Crystal record: NaFeHfO4 (Pmc21)

The starting structure is that of NaScZrO4 (Pmc21), with Sc replaced by Fe, and Zr replaced by Hf.

VASP relaxed the atoms and the lattice in PBE+U, with PBE PAW potentials (O, Na_pv, Fe_pv, Hf_pv), a 520 eV cutoff, Gaussian smearing of 0.05 eV, U = 5.3 eV on Fe d and 7×2×3 k-points along the computed cell's own vectors. r2SCAN was run once at that geometry, with no U, from the same starting spins. The spins are collinear and spin–orbit coupling is left out, so no moment has an orbital part. An atom's moment is the part within a sphere round it, so the atoms' moments needn't add up to the cell's. In a test, such moments on V to Ni lay typically 0.2 to 0.4 μB from measured ordered moments. In a test, a search of spin orders like the one below ended with antiparallel spins for three in four known antiferromagnets, and with parallel ones for seven in eight ferromagnets.

Computing times, on virtual CPUs of a shared Intel Xeon server
Method | k-points | Work | Runs | Total CPU time
PBE+U (VASP) | 7×2×3 | 1 cell of 28 atoms, relaxed | 5 | 2.9 h
r2SCAN (VASP) | 7×2×3 | 1 cell of 28 atoms, fixed geometry | 1 | 63 min
A total includes any relaxation, mostly from another method's geometry, and further runs for band edges, spin states, other properties or references, whose cells and meshes can differ.

The PBE+U formation energy is against the pure elements, each relaxed by the same method but with no U on Fe. It includes the fitted corrections of Wang et al. (2021) that the Materials Project uses: −0.687 eV for each O and −2.256 eV for each Fe. In a test on known compounds, such values lay typically 0.05 eV per atom from measured enthalpies, and over 0.18 in one case of ten. It doesn't show whether the crystal is stable against other compounds.

The crystal is orthorhombic (Pmc21). Its 28-atom cell in JSON:
{"lattice_angstrom": [[3.1276, 0.0, 0.0], [0.0, 11.0922, 0.0], [0.0, 0.0, 9.4622]], "species": ["O", "O", "O", "O", "O", "O", "O", "O", "O", "O", "O", "O", "O", "O", "O", "O", "Na", "Na", "Na", "Na", "Fe", "Fe", "Fe", "Fe", "Hf", "Hf", "Hf", "Hf"], "fractional": [[0.5, 0.4042, 0.2064], [0.5, 0.5958, 0.7064], [0.0, 0.0997, 0.7947], [0.0, 0.9003, 0.2947], [0.5, 0.7292, 0.1164], [0.5, 0.2708, 0.6164], [0.0, 0.7613, 0.8855], [0.0, 0.2387, 0.3855], [0.5, 0.6793, 0.4262], [0.5, 0.3207, 0.9262], [0.0, 0.8274, 0.574], [0.0, 0.1726, 0.074], [0.5, 0.9629, 0.0171], [0.5, 0.0371, 0.5171], [0.0, 0.5303, 0.9747], [0.0, 0.4697, 0.4747], [0.5, 0.1048, 0.2568], [0.5, 0.8952, 0.7568], [0.0, 0.4013, 0.7447], [0.0, 0.5987, 0.2447], [0.5, 0.8654, 0.4348], [0.5, 0.1346, 0.9348], [0.5, 0.3591, 0.4196], [0.5, 0.6409, 0.9196], [0.0, 0.6401, 0.5674], [0.0, 0.3599, 0.0674], [0.0, 0.1478, 0.5816], [0.0, 0.8522, 0.0816]]}

Spin moments in μB, in the same order of atoms:
PBE+U: −0.06 −0.06 0.15 0.15 −0.08 −0.08 −0.18 −0.18 0.08 0.08 0.18 0.18 0.06 0.06 −0.16 −0.16 0.00 0.00 0.00 0.00 4.30 4.30 −4.31 −4.31 −0.02 −0.02 0.02 0.02
r2SCAN: −0.08 −0.08 0.20 0.20 −0.10 −0.10 −0.23 −0.23 0.11 0.11 0.22 0.22 0.08 0.08 −0.21 −0.21 0.00 0.00 0.00 0.00 4.15 4.15 −4.15 −4.15 −0.02 −0.02 0.02 0.02

Net spin moment of the 28-atom cell: PBE+U gives 0.00 μB, r2SCAN gives 0.00 μB
Formation energy: PBE+U gives −2.732 eV/atom
Volume: PBE+U gives 11.72 Å³ per atom

In PBE+U the state given has antiparallel spins that cancel, and a gap at the computed k-points. Its spins started with sizes of 5 μB on Fe. The crystal was first relaxed from a start with parallel spins, and two other patterns of signs were then tried at that geometry. The lower lay 5 meV per atom of Fe below the first state, so it was relaxed in its turn and is the one given. The first had parallel spins, with a net moment of 20.00 μB for this cell. So small a difference leaves the true order open. The relaxation kept the symmetry of the atoms and their starting spins. Any distortions of under 0.02 Å were then averaged out.